Crystal record: CsK3AuCl3 (Pm-3m)

This crystal was modelled from K4AuCl3 (Pm-3m) by replacing 25% of the K by Cs in an ordered pattern.

HSE06: hybrid DFT (our DFT code), gave the structure
r2SCAN: meta-GGA DFT (our DFT code), relaxed for itself
MACE-MPA-0: machine-learned potential, relaxed for itself
PBEsol: plane-wave DFT (VASP), relaxed for itself

Computing times, on virtual CPUs of a shared AMD EPYC server
Method | k-points | One run
HSE06 (our DFT code) | 4×4×4 | 36 s on 2 CPUs
PBEsol (VASP) | 4×4×4 | not given
r2SCAN (our DFT code) | 4×4×4 | 23 s on 1 CPU
MACE-MPA-0 | n/a | under 1 s on 1 CPU
One run is the wall time to compute the 8-atom cell from scratch, at fixed geometry with those k-points, plus any analysis of its bands, orbitals and charges, which differs between methods.

Property | HSE06 | r2SCAN | MACE-MPA-0 | PBEsol
Band gap (eV) | 4.29 | 4.13 | n/a | 3.76
Formation energy (eV/atom) | −1.575 | −1.699 | −1.581 | −1.466
Volume per atom (Å³) | 37.58 | 36.40 | 37.23 | 35.32
Bulk modulus (GPa) | n/a | n/a | 17 | 16
Harmonic-mean electron mass (m_e) | n/a | 0.640 | n/a | 0.603
Mean electronic permittivity | n/a | n/a | n/a | 2.74
Shear modulus (GPa) | n/a | n/a | 6 | 8
Debye temperature from elasticity (K) | n/a | n/a | 144 | 155

In HSE06 the gap is indirect. LDA in our DFT code disagrees on the volume per atom, giving 32.52 Å³.

At 0 K, HSE06 finds no imaginary vibration at the zone centre, though PBEsol finds a vibration that is very soft or unstable. Its HSE06 energy of mixing from K4AuCl3 and Cs4AuCl3 in the Pm-3m structure is +22 meV/atom.

The crystal is cubic (Pm-3m). Its primitive cell in fractional coordinates:
a, b, c = 6.699, 6.699, 6.699 Å; α, β, γ = 90°, 90°, 90°
Cl 0.5 0 0
Cl 0 0.5 0
Cl 0 0 0.5
Cs 0 0 0
K 0 0.5 0.5
K 0.5 0 0.5
K 0.5 0.5 0
Au 0.5 0.5 0.5

Cs has 6 Cl at 3.35 Å.